Relaxed structures: Ni2MgSn

Films of Ni2MgSn with (110) faces were cut to different thicknesses. Each has the bulk's composition, and bare surfaces. The in-plane lattice was held at the bulk's, and all atoms relaxed.

The (110) surface of Ni2MgSn (Fm-3m), 6.5 Å film, relaxed in PBEsol:
12
Lattice="4.308 0 0 0 6.0924 0 0 0 17.3082" pbc="T T F"
Mg 2.154 3.046 6.315
Sn 2.154 0 6.386
Ni 0 1.425 6.674
Ni 0 4.667 6.674
Mg 0 0 8.654
Ni 2.154 1.509 8.654
Sn 0 3.046 8.654
Ni 2.154 4.584 8.654
Ni 0 1.425 10.634
Ni 0 4.667 10.634
Sn 2.154 0 10.922
Mg 2.154 3.046 10.994

The (110) surface of Ni2MgSn (Fm-3m), 8.6 Å film, relaxed in PBEsol:
16
Lattice="4.308 0 0 0 6.0924 0 0 0 19.4623" pbc="T T F"
Sn 2.154 0 6.323
Mg 2.154 3.046 6.335
Ni 0 1.33 6.728
Ni 0 4.763 6.728
Ni 2.154 1.475 8.533
Ni 2.154 4.617 8.533
Sn 0 3.046 8.612
Mg 0 0 8.836
Mg 2.154 3.046 10.626
Sn 2.154 0 10.85
Ni 0 1.571 10.929
Ni 0 4.522 10.929
Ni 2.154 1.717 12.735
Ni 2.154 4.376 12.735
Mg 0 0 13.127
Sn 0 3.046 13.139

The (110) surface of Ni2MgSn (Fm-3m), 10.8 Å film, relaxed in PBEsol:
20
Lattice="4.308 0 0 0 6.0924 0 0 0 21.6164" pbc="T T F"
Mg 2.154 3.046 6.323
Sn 2.154 0 6.371
Ni 0 1.359 6.705
Ni 0 4.734 6.705
Ni 2.154 1.51 8.599
Sn 0 3.046 8.608
Ni 2.154 4.582 8.599
Mg 0 0 8.775
Sn 2.154 0 10.808
Ni 0 1.593 10.808
Mg 2.154 3.046 10.808
Ni 0 4.499 10.808
Mg 0 0 12.841
Ni 2.154 1.51 13.018
Sn 0 3.046 13.009
Ni 2.154 4.582 13.018
Ni 0 1.359 14.911
Ni 0 4.734 14.911
Sn 2.154 0 15.245
Mg 2.154 3.046 15.293

The (110) surface of Ni2MgSn (Fm-3m), 12.9 Å film, relaxed in PBEsol:
24
Lattice="4.308 0 0 0 6.0924 0 0 0 23.7705" pbc="T T F"
Mg 2.154 3.046 6.317
Sn 2.154 0 6.354
Ni 0 1.361 6.705
Ni 0 4.732 6.705
Ni 2.154 1.518 8.559
Sn 0 3.046 8.627
Ni 2.154 4.574 8.559
Mg 0 0 8.774
Sn 2.154 0 10.78
Mg 2.154 3.046 10.763
Ni 0 1.546 10.862
Ni 0 4.546 10.862
Ni 2.154 1.5 12.908
Ni 2.154 4.592 12.908
Mg 0 0 13.008
Sn 0 3.046 12.99
Mg 2.154 3.046 14.997
Sn 2.154 0 15.144
Ni 0 1.528 15.211
Ni 0 4.564 15.211
Ni 2.154 1.685 17.066
Ni 2.154 4.407 17.066
Sn 0 3.046 17.417
Mg 0 0 17.454
